Relaxed structures: RhPt5

Films of RhPt5 with (110) faces were cut to different thicknesses. Each has the bulk's composition, and bare surfaces. Indices refer to the conventional cell of the ordered crystal (P4/mmm). On the cubic axes of the simpler crystal in which Rh and Pt aren't told apart, (110) is of the type {100}. The in-plane lattice was held at the bulk's, and all atoms relaxed.

The (110) surface of RhPt5 (P4/mmm), 3.9 Å film, relaxed in r2SCAN:
12
Lattice="11.8015 0 0 0 3.9091 0 0 0 14.9439" pbc="T T F"
Pt 5.901 0 6.517
Pt 3.95 1.955 6.526
Pt 7.852 1.955 6.526
Pt 1.963 0 6.559
Pt 9.838 0 6.559
Rh 0 1.955 6.624
Rh 0 0 8.32
Pt 3.95 0 8.418
Pt 7.852 0 8.418
Pt 1.963 1.955 8.385
Pt 5.901 1.955 8.426
Pt 9.838 1.955 8.385

The (110) surface of RhPt5 (P4/mmm), 3.9 Å film, relaxed in PBEsol:
12
Lattice="11.7249 0 0 0 3.8893 0 0 0 14.9439" pbc="T T F"
Pt 5.862 0 6.525
Pt 3.92 1.945 6.532
Pt 7.805 1.945 6.532
Pt 1.947 0 6.562
Pt 9.778 0 6.562
Rh 0 1.945 6.622
Rh 0 0 8.321
Pt 3.92 0 8.412
Pt 7.805 0 8.412
Pt 1.947 1.945 8.382
Pt 5.862 1.945 8.419
Pt 9.778 1.945 8.382

The (110) surface of RhPt5 (P4/mmm), 5.8 Å film, relaxed in r2SCAN:
18
Lattice="11.8015 0 0 0 3.9091 0 0 0 16.8878" pbc="T T F"
Pt 5.901 0 6.525
Pt 3.914 1.955 6.537
Pt 7.887 1.955 6.537
Pt 1.928 0 6.568
Pt 9.874 0 6.568
Rh 0 1.955 6.601
Rh 0 0 8.444
Pt 3.931 0 8.444
Pt 7.871 0 8.444
Pt 1.92 1.955 8.444
Pt 5.901 1.955 8.444
Pt 9.882 1.955 8.444
Pt 1.928 0 10.32
Pt 9.874 0 10.32
Rh 0 1.955 10.287
Pt 5.901 0 10.362
Pt 3.914 1.955 10.351
Pt 7.887 1.955 10.351

The (110) surface of RhPt5 (P4/mmm), 5.8 Å film, relaxed in PBEsol:
18
Lattice="11.7249 0 0 0 3.8893 0 0 0 16.8878" pbc="T T F"
Pt 5.862 0 6.532
Pt 3.889 1.945 6.547
Pt 7.835 1.945 6.547
Pt 1.915 0 6.576
Pt 9.81 0 6.576
Rh 0 1.945 6.613
Rh 0 0 8.444
Pt 3.906 0 8.444
Pt 7.819 0 8.444
Pt 1.913 1.945 8.444
Pt 5.862 1.945 8.444
Pt 9.812 1.945 8.444
Pt 1.915 0 10.312
Pt 9.81 0 10.312
Rh 0 1.945 10.275
Pt 3.889 1.945 10.341
Pt 7.835 1.945 10.341
Pt 5.862 0 10.355

The (110) surface of RhPt5 (P4/mmm), 7.8 Å film, relaxed in r2SCAN:
24
Lattice="11.8015 0 0 0 3.9091 0 0 0 18.8317" pbc="T T F"
Pt 5.901 0 6.54
Pt 3.913 1.955 6.543
Pt 7.889 1.955 6.543
Pt 1.932 0 6.558
Pt 9.869 0 6.558
Rh 0 1.955 6.586
Rh 0 0 8.429
Pt 1.892 1.955 8.449
Pt 5.901 1.955 8.449
Pt 9.909 1.955 8.449
Pt 3.901 0 8.454
Pt 7.9 0 8.454
Pt 1.892 0 10.382
Pt 5.901 0 10.383
Pt 9.909 0 10.382
Rh 0 1.955 10.402
Pt 3.901 1.955 10.378
Pt 7.9 1.955 10.378
Rh 0 0 12.246
Pt 3.913 0 12.289
Pt 7.889 0 12.289
Pt 1.932 1.955 12.274
Pt 5.901 1.955 12.292
Pt 9.869 1.955 12.274

The (110) surface of RhPt5 (P4/mmm), 7.8 Å film, relaxed in PBEsol:
24
Lattice="11.7249 0 0 0 3.8893 0 0 0 18.8317" pbc="T T F"
Pt 5.862 0 6.548
Pt 1.919 0 6.571
Pt 9.806 0 6.571
Rh 0 1.945 6.605
Pt 3.887 1.945 6.553
Pt 7.838 1.945 6.553
Rh 0 0 8.436
Pt 5.862 1.945 8.447
Pt 3.882 0 8.454
Pt 7.843 0 8.454
Pt 1.888 1.945 8.453
Pt 9.837 1.945 8.453
Pt 1.888 0 10.378
Pt 5.862 0 10.384
Pt 9.837 0 10.378
Rh 0 1.945 10.396
Pt 3.882 1.945 10.377
Pt 7.843 1.945 10.377
Rh 0 0 12.227
Pt 3.887 0 12.279
Pt 7.838 0 12.279
Pt 1.919 1.945 12.261
Pt 5.862 1.945 12.283
Pt 9.806 1.945 12.261
